Computed properties of MoReS2Te2 (Cm)

This crystal was derived from MoReS2Se2 (Cm; itself made from MoS2 by substitution) by replacing Se by Te.

Structure relaxed by PBE+D3(BJ) in the program VASP.

Computing times, on virtual CPUs of a shared server
Method | k-points | One run
PBE+D3(BJ) (VASP) | 11×6×11 | 2.1 min on 6 CPUs
One run is the wall time to compute the 6-atom cell from scratch, at fixed geometry with those k-points, plus any analysis of its bands, orbitals and charges, which differs between methods.

The density of states is a broadened average over interpolated bands, and can be 20% or more from the value at the Fermi level itself. The formation energy's elemental references include the S8 molecule. The k-mesh alone can make changes of about 3% in the density of states, so its trend here is hardly resolved.

The crystal is monoclinic (Cm). Its primitive cell in POSCAR format:
MoReS2Te2
1.0
0 3.2671 0
-0.8131 0 5.678
6.4636 -1.6335 -0.0578
S Te Mo Re
2 2 1 1
Direct
0.1212 0.3739 0.2424
0.6344 0.8813 0.2687
0.8652 0.2856 0.7305
0.3542 0.7829 0.7084
0.0129 0.9819 0.0259
0.5141 0.5286 0.0282

Property | PBE+D3(BJ)
Formation energy (eV/atom) | −0.352
Volume per atom (Å³) | 19.96
Density of states within 0.4 eV of E_F (states/eV per atom) | 0.41

It has no band gap in PBE+D3(BJ), and the states at the Fermi level are mainly Re d and Mo d. Local-orbital rev-vdW-DF2 in the program CP2K disagrees on the volume per atom, giving 21.38 Å³.